Relaxed structures: Cu3Ge

In Cu3Ge, every Ge atom was replaced by Si, Sn or Pb. Each began in the structure of Cu3Ge, and the atoms and the lattice relaxed within its symmetry.

Cu3Ge (P-6m2), relaxed in RPBE (SIESTA):
{"group": "P-6m2", "cell": {"a": 2.759, "c": 8.524}, "sites": [["Cu", "1b", 0, 0, 0.5], ["Cu", "2i", "2/3", "1/3", 0.2614], ["Ge", "1a", 0, 0, 0]]}

Cu3Si (P-6m2), relaxed in PBEsol (VASP):
{"group": "P-6m2", "cell": {"a": 2.612, "c": 8.046}, "sites": [["Cu", "1b", 0, 0, 0.5], ["Cu", "2i", "2/3", "1/3", 0.247], ["Si", "1a", 0, 0, 0]]}

Cu3Si (P-6m2), relaxed in RPBE (SIESTA):
{"group": "P-6m2", "cell": {"a": 2.67, "c": 8.315}, "sites": [["Cu", "1b", 0, 0, 0.5], ["Cu", "2i", "2/3", "1/3", 0.2478], ["Si", "1a", 0, 0, 0]]}

Cu3Sn (P-6m2), unstable to distortion according to a learned potential, relaxed in PBEsol (VASP):
{"group": "P-6m2", "cell": {"a": 2.969, "c": 7.889}, "sites": [["Cu", "1b", 0, 0, 0.5], ["Cu", "2i", "2/3", "1/3", 0.2743], ["Sn", "1a", 0, 0, 0]]}

Cu3Sn (P-6m2), unstable to distortion according to a learned potential, relaxed in RPBE (SIESTA):
{"group": "P-6m2", "cell": {"a": 3.017, "c": 8.383}, "sites": [["Cu", "1b", 0, 0, 0.5], ["Cu", "2i", "2/3", "1/3", 0.2774], ["Sn", "1a", 0, 0, 0]]}

Cu3Pb (P-6m2), held on the lattice of Cu3Ge, relaxed in PBEsol (VASP):
{"group": "P-6m2", "cell": {"a": 2.687, "c": 8.167}, "sites": [["Cu", "1b", 0, 0, 0.5], ["Cu", "2i", "2/3", "1/3", 0.2794], ["Pb", "1a", 0, 0, 0]]}

Cu3Pb (P-6m2), held on the lattice of Cu3Ge, relaxed in RPBE (SIESTA):
{"group": "P-6m2", "cell": {"a": 2.759, "c": 8.523}, "sites": [["Cu", "1b", 0, 0, 0.5], ["Cu", "2i", "2/3", "1/3", 0.2815], ["Pb", "1a", 0, 0, 0]]}
